Relaxed structures: Nb2Fe

In Nb2Fe, one Fe atom in 8 was replaced by Mn or Co. All runs used one cell of 24 atoms, in which the atoms and the lattice relaxed.

Nb2Fe (I4/mcm), relaxed in HSE06:
{"group": "I4/mcm", "cell": {"a": 5.934, "c": 5.224}, "sites": [["Fe", "4a", 0, 0, 0.25], ["Nb", "8h", 0.1658, 0.3342, 0.5]]}

Nb2Fe (I4/mcm), relaxed in HISS:
{"group": "I4/mcm", "cell": {"a": 5.914, "c": 5.246}, "sites": [["Fe", "4a", 0, 0, 0.25], ["Nb", "8h", 0.1668, 0.3332, 0.5]]}

Mn substituting for Fe in Nb2Fe (I4/mcm), 1 in 8, relaxed in r2SCAN:
{"group": "I422", "cell": {"a": 8.49, "c": 10.377}, "sites": [["Fe", "2b", 0, 0, 0.5], ["Fe", "4c", 0, 0.5, 0], ["Fe", "4d", 0, 0.5, 0.25], ["Fe", "4e", 0, 0, 0.2533], ["Mn", "2a", 0, 0, 0], ["Nb", "16k", 0.084, 0.2503, 0.8743], ["Nb", "16k", 0.0868, 0.25, 0.3757]]}

Mn substituting for Fe in Nb2Fe (I4/mcm), 1 in 8, relaxed in PBEsol:
{"group": "I422", "cell": {"a": 8.462, "c": 10.213}, "sites": [["Fe", "2b", 0, 0, 0.5], ["Fe", "4c", 0, 0.5, 0], ["Fe", "4d", 0, 0.5, 0.25], ["Fe", "4e", 0, 0, 0.2527], ["Mn", "2a", 0, 0, 0], ["Nb", "16k", 0.0856, 0.2502, 0.8743], ["Nb", "16k", 0.0877, 0.2502, 0.3756]]}

Mn substituting for Fe in Nb2Fe (I4/mcm), 1 in 8, relaxed in HISS:
{"group": "I422", "cell": {"a": 8.355, "c": 10.557}, "sites": [["Fe", "2b", 0, 0, 0.5], ["Fe", "4c", 0, 0.5, 0], ["Fe", "4d", 0, 0.5, 0.25], ["Fe", "4e", 0, 0, 0.2568], ["Mn", "2a", 0, 0, 0], ["Nb", "16k", 0.0778, 0.2533, 0.8734], ["Nb", "16k", 0.0873, 0.2473, 0.3762]]}

Co substituting for Fe in Nb2Fe (I4/mcm), 1 in 8, relaxed in r2SCAN:
{"group": "I422", "cell": {"a": 8.494, "c": 10.328}, "sites": [["Co", "2a", 0, 0, 0], ["Fe", "2b", 0, 0, 0.5], ["Fe", "4c", 0, 0.5, 0], ["Fe", "4d", 0, 0.5, 0.25], ["Fe", "4e", 0, 0, 0.2467], ["Nb", "16k", 0.0852, 0.2496, 0.3745], ["Nb", "16k", 0.0872, 0.2511, 0.8753]]}

Co substituting for Fe in Nb2Fe (I4/mcm), 1 in 8, relaxed in PBEsol:
{"group": "I422", "cell": {"a": 8.464, "c": 10.169}, "sites": [["Co", "2a", 0, 0, 0], ["Fe", "2b", 0, 0, 0.5], ["Fe", "4c", 0, 0.5, 0], ["Fe", "4d", 0, 0.5, 0.25], ["Fe", "4e", 0, 0, 0.2474], ["Nb", "16k", 0.0866, 0.2496, 0.3746], ["Nb", "16k", 0.088, 0.2509, 0.8753]]}

Co substituting for Fe in Nb2Fe (I4/mcm), 1 in 8, relaxed in HSE06:
{"group": "I422", "cell": {"a": 8.407, "c": 10.409}, "sites": [["Co", "2a", 0, 0, 0], ["Fe", "2b", 0, 0, 0.5], ["Fe", "4c", 0, 0.5, 0], ["Fe", "4d", 0, 0.5, 0.25], ["Fe", "4e", 0, 0, 0.2448], ["Nb", "16k", 0.083, 0.2502, 0.3743], ["Nb", "16k", 0.0865, 0.2511, 0.8752]]}

Co substituting for Fe in Nb2Fe (I4/mcm), 1 in 8, relaxed in HISS:
{"group": "I422", "cell": {"a": 8.381, "c": 10.452}, "sites": [["Co", "2a", 0, 0, 0], ["Fe", "2b", 0, 0, 0.5], ["Fe", "4c", 0, 0.5, 0], ["Fe", "4d", 0, 0.5, 0.25], ["Fe", "4e", 0, 0, 0.2431], ["Nb", "16k", 0.0808, 0.2517, 0.3739], ["Nb", "16k", 0.0868, 0.25, 0.8753]]}
